Relaxed structures: Pd5Ag4

In Pd5Ag4, every Pd atom was replaced by Ni or Pt. Each began in the structure of Pd5Ag4, and the atoms and the lattice relaxed within its symmetry.

Pd5Ag4 (I4/mmm), relaxed in PBEsol (VASP):
{"group": "I4/mmm", "cell": {"a": 8.406, "c": 3.915}, "sites": [["Ag", "8i", 0, 0.3301, 0], ["Pd", "2a", 0, 0, 0], ["Pd", "8h", 0.1657, 0.1657, 0.5]]}

Ni5Ag4 (I4/mmm), spin-polarized, relaxed in PBEsol (VASP):
{"group": "I4/mmm", "cell": {"a": 7.91, "c": 3.781}, "sites": [["Ag", "8i", 0, 0.3207, 0], ["Ni", "2a", 0, 0, 0], ["Ni", "8h", 0.1556, 0.1556, 0.5]]}

Pt5Ag4 (I4/mmm), relaxed in r2SCAN (VASP):
{"group": "I4/mmm", "cell": {"a": 8.569, "c": 3.925}, "sites": [["Ag", "8i", 0, 0.3321, 0], ["Pt", "2a", 0, 0, 0], ["Pt", "8h", 0.1658, 0.1658, 0.5]]}

Pt5Ag4 (I4/mmm), relaxed in PBEsol (VASP):
{"group": "I4/mmm", "cell": {"a": 8.47, "c": 3.905}, "sites": [["Ag", "8i", 0, 0.3323, 0], ["Pt", "2a", 0, 0, 0], ["Pt", "8h", 0.1657, 0.1657, 0.5]]}

Ni5Ag4 (I4/mmm), held on the lattice of Pd5Ag4, spin-polarized, relaxed in r2SCAN (VASP):
{"group": "I4/mmm", "cell": {"a": 8.507, "c": 3.958}, "sites": [["Ag", "8i", 0, 0.3189, 0], ["Ni", "2a", 0, 0, 0], ["Ni", "8h", 0.1401, 0.1401, 0.5]]}

Ni5Ag4 (I4/mmm), held on the lattice of Pd5Ag4, spin-polarized, relaxed in PBEsol (VASP):
{"group": "I4/mmm", "cell": {"a": 8.406, "c": 3.915}, "sites": [["Ag", "8i", 0, 0.3192, 0], ["Ni", "2a", 0, 0, 0], ["Ni", "8h", 0.1451, 0.1451, 0.5]]}
